Relaxed structures: Mo2S2SeTe

In Mo2S2SeTe, one Se atom in 6 (site 1 of 2) was replaced by As, I or Bi. All runs used one cell of 36 atoms, in which the atoms and the lattice relaxed.

Mo2S2SeTe (P3m1), relaxed in rVV10:
{"group": "P3m1", "cell": {"a": 3.339, "c": 26.148}, "sites": [["Mo", "1b", "1/3", "2/3", 0.3761], ["Mo", "1b", "1/3", "2/3", 0.8768], ["Mo", "1c", "2/3", "1/3", 0.1334], ["Mo", "1c", "2/3", "1/3", 0.6089], ["S", "1b", "1/3", "2/3", 0.0752], ["S", "1b", "1/3", "2/3", 0.5507], ["S", "1c", "2/3", "1/3", 0.3173], ["S", "1c", "2/3", "1/3", 0.4349], ["Se", "1b", "1/3", "2/3", 0.1987], ["Se", "1b", "1/3", "2/3", 0.6742], ["Te", "1c", "2/3", "1/3", 0.803], ["Te", "1c", "2/3", "1/3", 0.9507]]}

As substituting for Se (site 1 of 2) in Mo2S2SeTe (P3m1), 1 in 6, spin-polarized, relaxed in rVV10:
{"group": "P31m", "cell": {"a": 5.782, "c": 25.994}, "sites": [["As", "1a", 0, 0, 0.3244], ["Mo", "1a", 0, 0, 0.1249], ["Mo", "1a", 0, 0, 0.6226], ["Mo", "2b", "1/3", "2/3", 0.1248], ["Mo", "2b", "1/3", "2/3", 0.6226], ["Mo", "3c", 0, 0.3313, 0.3911], ["Mo", "3c", 0, 0.3333, 0.8665], ["S", "1a", 0, 0, 0.449], ["S", "1a", 0, 0, 0.9251], ["S", "2b", "1/3", "2/3", 0.4487], ["S", "2b", "1/3", "2/3", 0.9251], ["S", "3c", 0, 0.3333, 0.6818], ["S", "3c", 0, 0.3333, 0.5633], ["Se", "1a", 0, 0, 0.8008], ["Se", "2b", "1/3", "2/3", 0.3256], ["Se", "2b", "1/3", "2/3", 0.8008], ["Te", "3c", 0, 0.3332, 0.1996], ["Te", "3c", 0, 0.3332, 0.0503]]}

Bi substituting for Se (site 1 of 2) in Mo2S2SeTe (P3m1), 1 in 6, spin-polarized, relaxed in rVV10:
{"group": "P31m", "cell": {"a": 5.797, "c": 26.34}, "sites": [["Bi", "1a", 0, 0, 0.3162], ["Mo", "1a", 0, 0, 0.1202], ["Mo", "1a", 0, 0, 0.6247], ["Mo", "2b", "1/3", "2/3", 0.1194], ["Mo", "2b", "1/3", "2/3", 0.6247], ["Mo", "3c", 0, 0.3333, 0.8652], ["Mo", "3c", 0, 0.3375, 0.3978], ["S", "1a", 0, 0, 0.4518], ["S", "1a", 0, 0, 0.9229], ["S", "2b", "1/3", "2/3", 0.4547], ["S", "2b", "1/3", "2/3", 0.9229], ["S", "3c", 0, 0.3331, 0.5663], ["S", "3c", 0, 0.3334, 0.683], ["Se", "1a", 0, 0, 0.8005], ["Se", "2b", "1/3", "2/3", 0.332], ["Se", "2b", "1/3", "2/3", 0.8005], ["Te", "3c", 0, 0.3325, 0.0464], ["Te", "3c", 0, 0.3355, 0.1931]]}
